C7H4Br2Se (P21/m)

C7H4Br2Se was derived from C7H4Br2O (P21/m) by replacing O by Se.

Structure relaxed by r2SCAN+D3(BJ) in our DFT code. Relaxed separately: the hybrid HSE06+D3(BJ) (our DFT code) and rVV10 (our DFT code).

Computing times, on virtual CPUs of a shared AMD EPYC server
Method | k-points | One run
r2SCAN+D3(BJ) (our DFT code) | 5×2×3 | 83 s on 1 CPU
r2SCAN+D3(BJ) (VASP) | 5×2×3 | not given
rVV10 (our DFT code) | 5×2×3 | 42 s on 1 CPU
mTASK (VASP) | 5×2×3 | not given
r2SCAN+rVV10 (our DFT code) | 5×2×3 | 88 s on 4 CPUs
RS-DDH (VASP) | 3×1×2 | not given
HSE06+D3(BJ) (our DFT code) | 4×2×3 | 2.3 min on 2 CPUs
One run is the wall time to compute the 28-atom cell from scratch, at fixed geometry with those k-points, plus any analysis of its bands, orbitals and charges, which differs between methods. One run of RS-DDH (VASP) leaves out the run for its permittivity. Semilocal runs correct the energies, forces and stresses of HSE06+D3(BJ) (our DFT code) for a coarse k-mesh, and a single run's time leaves them out.

An atom moved by 0.9 Å as the cell relaxed, so its bonds may not be those that it was built with. The cell's proportions changed by 28% as it relaxed. The formation energy's elemental references include the Br2 molecule and diamond-cubic C. HSE06+D3(BJ) (our DFT code): In tests on layered crystals, this functional made a layer's own lattice about 1% too small, and put the layers about 3% too close. The HSE06+D3(BJ) k-mesh is coarse, which can put its gap about 0.05 eV off.

The crystal is monoclinic, P21/m (No. 11), with a = 4.039 Å, b = 13.796 Å, c = 7.214 Å, β = 95.8°. Its sites are H 4f (0.382, 0.0630, 0.463), 4f (0.540, 0.1641, 0.234); C 2e (0.143, 1/4, 0.743), 4f (0.226, 0.1598, 0.658), 4f (0.355, 0.1392, 0.492), 4f (0.454, 0.2003, 0.353); Se 2e (0.058, 3/4, 0.041); Br 4f (0.144, 0.0443, 0.791).

At 0 K, rVV10 finds almost no stiffness against one strain. In r2SCAN+D3(BJ) it is unstable against its elements.

Method | Band gap (eV) | Formation energy (eV/atom) | Volume per atom (Å³) | Harmonic-mean electron mass (m_e)
r2SCAN+D3(BJ) | 1.08 | 0.122 | 14.28 | n/a
HSE06+D3(BJ) | 1.74 | 0.168 | 14.21 | 1.282
rVV10 | 0.83 | 0.079 | 14.18 | n/a

In r2SCAN+D3(BJ) the gap is nearly direct; the valence edge is mainly Se p; the conduction edge is mainly C p and Se p. The hybrid RS-DDH in the program VASP disagrees on the band gap, giving 2.24 eV. The machine-learned potential SevenNet-0+D3(BJ) has no result, as it relaxes the crystal to another structure.